Relaxed structures: WMoO6

In WMoO6, one Mo atom in 4 was replaced by V, Nb or Ta. All runs used one cell of 32 atoms, in which the atoms and the lattice relaxed.

V substituting for Mo in WMoO6 (P4cc), 1 in 4, spin-polarized, relaxed in PBEsol (doubtful: the cells may differ in a second way, such as a distortion that only some of them made, so their differences needn't come from the stated change):
{"group": "I4", "cell": {"a": 7.426, "c": 15.954}, "sites": [["Mo", "2a", 0, 0, 0.3544], ["Mo", "2a", 0, 0, 0.6043], ["Mo", "2a", 0, 0, 0.8567], ["O", "2a", 0, 0, 0.0022], ["O", "2a", 0, 0, 0.2483], ["O", "2a", 0, 0, 0.4975], ["O", "2a", 0, 0, 0.7494], ["O", "4b", 0, 0.5, 0.0023], ["O", "4b", 0, 0.5, 0.253], ["O", "8c", 0.0012, 0.2482, 0.125], ["O", "8c", 0.0014, 0.2485, 0.6247], ["O", "8c", 0.0291, 0.7502, 0.3748], ["O", "8c", 0.0294, 0.7511, 0.8759], ["V", "2a", 0, 0, 0.1032], ["W", "4b", 0, 0.5, 0.1431], ["W", "4b", 0, 0.5, 0.3928]]}

Nb substituting for Mo in WMoO6 (P4cc), 1 in 4, spin-polarized, relaxed in PBEsol (doubtful: the cells may differ in a second way, such as a distortion that only some of them made, so their differences needn't come from the stated change):
{"group": "I4", "cell": {"a": 7.52, "c": 15.954}, "sites": [["Mo", "2a", 0, 0, 0.3569], ["Mo", "2a", 0, 0, 0.6082], ["Mo", "2a", 0, 0, 0.8583], ["Nb", "2a", 0, 0, 0.1019], ["O", "2a", 0, 0, 0.2499], ["O", "2a", 0, 0, 0.5008], ["O", "2a", 0, 0, 0.7499], ["O", "2a", 0, 0, 0.9909], ["O", "4b", 0, 0.5, 0.0017], ["O", "4b", 0, 0.5, 0.2537], ["O", "8c", 0.0003, 0.749, 0.8734], ["O", "8c", 0.0003, 0.7511, 0.376], ["O", "8c", 0.0019, 0.2483, 0.6267], ["O", "8c", 0.002, 0.2559, 0.124], ["W", "4b", 0, 0.5, 0.1439], ["W", "4b", 0, 0.5, 0.3921]]}

Ta substituting for Mo in WMoO6 (P4cc), 1 in 4, spin-polarized, relaxed in PBEsol (doubtful: the cells may differ in a second way, such as a distortion that only some of them made, so their differences needn't come from the stated change):
{"group": "I4", "cell": {"a": 7.526, "c": 15.884}, "sites": [["Mo", "2a", 0, 0, 0.3571], ["Mo", "2a", 0, 0, 0.6087], ["Mo", "2a", 0, 0, 0.8595], ["O", "2a", 0, 0, 0.2491], ["O", "2a", 0, 0, 0.5006], ["O", "2a", 0, 0, 0.7503], ["O", "2a", 0, 0, 0.9904], ["O", "4b", 0, 0.5, 0.0019], ["O", "4b", 0, 0.5, 0.2537], ["O", "8c", 0.0001, 0.7485, 0.8733], ["O", "8c", 0.0001, 0.7513, 0.3758], ["O", "8c", 0.0011, 0.2484, 0.6267], ["O", "8c", 0.0012, 0.2558, 0.1242], ["Ta", "2a", 0, 0, 0.1034], ["W", "4b", 0, 0.5, 0.1432], ["W", "4b", 0, 0.5, 0.3916]]}
